Relaxed structures: BaPbTi2O6

Hydrostatic pressure was applied to BaPbTi2O6. The atoms and the lattice relaxed at each pressure.

BaPbTi2O6 (P4/mmm), unstable to distortion according to a learned potential, relaxed in optB88-vdW (SIESTA):
{"group": "P4/mmm", "cell": {"a": 3.996, "c": 7.979}, "sites": [["Ba", "1b", 0, 0, 0.5], ["O", "1c", 0.5, 0.5, 0], ["O", "1d", 0.5, 0.5, 0.5], ["O", "4i", 0, 0.5, 0.247], ["Pb", "1a", 0, 0, 0], ["Ti", "2h", 0.5, 0.5, 0.2468]]}

BaPbTi2O6 (P4/mmm), at 5 GPa, relaxed in PBEsol (VASP):
{"group": "P4/mmm", "cell": {"a": 3.915, "c": 7.819}, "sites": [["Ba", "1b", 0, 0, 0.5], ["O", "1c", 0.5, 0.5, 0], ["O", "1d", 0.5, 0.5, 0.5], ["O", "4i", 0, 0.5, 0.2472], ["Pb", "1a", 0, 0, 0], ["Ti", "2h", 0.5, 0.5, 0.2472]]}

BaPbTi2O6 (P4/mmm), at 5 GPa, relaxed in optB88-vdW (SIESTA):
{"group": "P4/mmm", "cell": {"a": 3.96, "c": 7.908}, "sites": [["Ba", "1b", 0, 0, 0.5], ["O", "1c", 0.5, 0.5, 0], ["O", "1d", 0.5, 0.5, 0.5], ["O", "4i", 0, 0.5, 0.247], ["Pb", "1a", 0, 0, 0], ["Ti", "2h", 0.5, 0.5, 0.247]]}

BaPbTi2O6 (P4/mmm), at 10 GPa, relaxed in PBEsol (VASP):
{"group": "P4/mmm", "cell": {"a": 3.885, "c": 7.76}, "sites": [["Ba", "1b", 0, 0, 0.5], ["O", "1c", 0.5, 0.5, 0], ["O", "1d", 0.5, 0.5, 0.5], ["O", "4i", 0, 0.5, 0.2472], ["Pb", "1a", 0, 0, 0], ["Ti", "2h", 0.5, 0.5, 0.2473]]}

BaPbTi2O6 (P4/mmm), at 10 GPa, relaxed in optB88-vdW (SIESTA):
{"group": "P4/mmm", "cell": {"a": 3.928, "c": 7.846}, "sites": [["Ba", "1b", 0, 0, 0.5], ["O", "1c", 0.5, 0.5, 0], ["O", "1d", 0.5, 0.5, 0.5], ["O", "4i", 0, 0.5, 0.2472], ["Pb", "1a", 0, 0, 0], ["Ti", "2h", 0.5, 0.5, 0.2472]]}

BaPbTi2O6 (P4/mmm), at 15 GPa, relaxed in PBEsol (VASP):
{"group": "P4/mmm", "cell": {"a": 3.858, "c": 7.706}, "sites": [["Ba", "1b", 0, 0, 0.5], ["O", "1c", 0.5, 0.5, 0], ["O", "1d", 0.5, 0.5, 0.5], ["O", "4i", 0, 0.5, 0.2472], ["Pb", "1a", 0, 0, 0], ["Ti", "2h", 0.5, 0.5, 0.2474]]}

BaPbTi2O6 (P4/mmm), at 15 GPa, relaxed in optB88-vdW (SIESTA):
{"group": "P4/mmm", "cell": {"a": 3.899, "c": 7.788}, "sites": [["Ba", "1b", 0, 0, 0.5], ["O", "1c", 0.5, 0.5, 0], ["O", "1d", 0.5, 0.5, 0.5], ["O", "4i", 0, 0.5, 0.2471], ["Pb", "1a", 0, 0, 0], ["Ti", "2h", 0.5, 0.5, 0.2473]]}
